Relaxed structures: BaAg2SnSe3Te

In BaAg2SnSe3Te, a fraction x of the Se atoms was replaced by S. Every composition used one cell of 16 atoms with 6 of these sites, and the atoms and the lattice relaxed.

BaAg2SnSe3Te (P1), relaxed in PBEsol (VASP):
16
Lattice="-3.7142 3.0895 5.2956 4.1584 -3.4017 5.2873 5.3561 6.4994 0.0018" pbc="T T T"
Se 1.764 2.544 2.496
Se 5.163 5.188 2.693
Ba 3.113 -0.545 2.752
Ba 1.855 5.95 2.757
Te -1.615 1.51 4.865
Te 4.999 1.514 4.862
Ag 2.863 3.077 5.167
Ag 4.9 5.191 5.25
Ag -1.714 5.186 5.253
Se 2.284 -1.812 5.798
Se 1.026 4.683 5.803
Sn 3.376 -0.679 7.822
Se 4.664 5.638 7.789
Sn 2.117 5.817 7.827
Se 2.707 1.783 7.984
Ag 5.763 6.171 10.459

BaAg2SnSe2STe (P1), relaxed in PBEsol (VASP):
16
Lattice="-3.6168 2.9822 5.2406 4.2117 -3.3959 5.4144 5.2933 6.3462 0.0128" pbc="T T T"
S 1.751 2.467 2.474
Sn -0.671 2.591 2.576
Ba 3.121 -0.519 2.848
Se 5.182 5.023 2.835
Ba 1.853 5.843 2.768
Ag 2.808 2.977 4.819
Te -1.572 1.471 4.929
Te 4.989 1.455 5.022
Ag -1.618 4.975 5.289
Ag 4.943 4.959 5.383
Se 1.12 4.52 5.871
Se 2.387 -1.842 5.951
S 4.695 5.434 7.808
Sn 2.273 5.557 7.91
Se 2.833 1.643 8.156
Ag 5.752 5.943 10.153

BaAg2SnSeS2Te (P1), relaxed in PBEsol (VASP):
16
Lattice="-3.543 2.9642 5.2555 4.1009 -3.3632 5.404 5.2074 6.3449 0.0069" pbc="T T T"
S 1.737 2.478 2.451
Sn -0.676 2.634 2.595
Ba 3.063 -0.527 2.838
Ba 1.845 5.809 2.767
S 5.114 4.967 2.875
Ag 2.722 2.955 4.841
Te -1.508 1.45 4.935
Te 4.918 1.459 5.013
Ag -1.61 4.995 5.24
Ag 4.816 5.004 5.318
Se 1.088 4.546 5.884
Se 2.306 -1.79 5.955
S 4.619 5.451 7.785
Sn 2.206 5.607 7.929
S 2.789 1.595 8.201
Ag 5.604 5.928 10.175

BaAg2SnS3Te (P1), relaxed in PBEsol (VASP):
16
Lattice="-3.565 2.9432 5.2647 3.9138 -3.2312 5.2016 5.2763 6.4071 -0.0314" pbc="T T T"
Ag 5.256 6.344 0.197
S 1.642 2.507 2.329
S 5.001 5.119 2.629
Ba 2.923 -0.492 2.741
Ba 1.822 5.799 2.757
Te 4.904 1.586 4.705
Te -1.474 1.47 4.752
Ag 4.855 5.047 5.141
Ag -1.522 4.931 5.188
Ag 2.792 2.997 5.446
S 2.162 -1.634 5.672
S 1.061 4.657 5.688
S 4.455 5.567 7.547
Sn 3.155 -0.549 7.597
Sn 2.054 5.742 7.613
S 2.537 1.772 7.878
